Relaxed structures: GaAlP2

A uniaxial stress strained GaAlP2 along [001]. Positive strain is tensile. Indices refer to the conventional cell of the ordered crystal (Pmc21). On the hexagonal axes of the simpler crystal in which Al and Ga aren't told apart, [001] is of the type <0001>. The atoms and the rest of the lattice relaxed, so that the only stress is the imposed one.

GaAlP2 (Pmc21), -1.2% uniaxial strain along [001], relaxed in PBEsol:
{"group": "Pmc2_1", "cell": {"a": 3.859, "b": 6.677, "c": 6.256}, "sites": [["Al", "2a", 0, 0.3333, 0.0014], ["Ga", "2b", 0.5, 0.1661, 0.5], ["P", "2a", 0, 0.3322, 0.6243], ["P", "2b", 0.5, 0.1663, 0.1243]]}

GaAlP2 (Pmc21), +1.2% uniaxial strain along [001], relaxed in PBEsol:
{"group": "Pmc2_1", "cell": {"a": 3.841, "b": 6.645, "c": 6.408}, "sites": [["Al", "2a", 0, 0.3331, 0.9989], ["Ga", "2b", 0.5, 0.166, 0.4983], ["P", "2a", 0, 0.3326, 0.6261], ["P", "2b", 0.5, 0.1665, 0.1267]]}

GaAlP2 (Pmc21), +2.4% uniaxial strain along [001], relaxed in PBEsol:
{"group": "Pmc2_1", "cell": {"a": 3.833, "b": 6.631, "c": 6.484}, "sites": [["Al", "2a", 0, 0.333, 0.9979], ["Ga", "2b", 0.5, 0.166, 0.4977], ["P", "2a", 0, 0.3327, 0.6268], ["P", "2b", 0.5, 0.1667, 0.1277]]}

GaAlP2 (Pmc21), +2.4% uniaxial strain along [001], other dimensions held, relaxed in PBEsol:
{"group": "Pmc2_1", "cell": {"a": 3.85, "b": 6.66, "c": 6.484}, "sites": [["Al", "2a", 0, 0.333, 0.9982], ["Ga", "2b", 0.5, 0.166, 0.498], ["P", "2a", 0, 0.3327, 0.6265], ["P", "2b", 0.5, 0.1666, 0.1273]]}
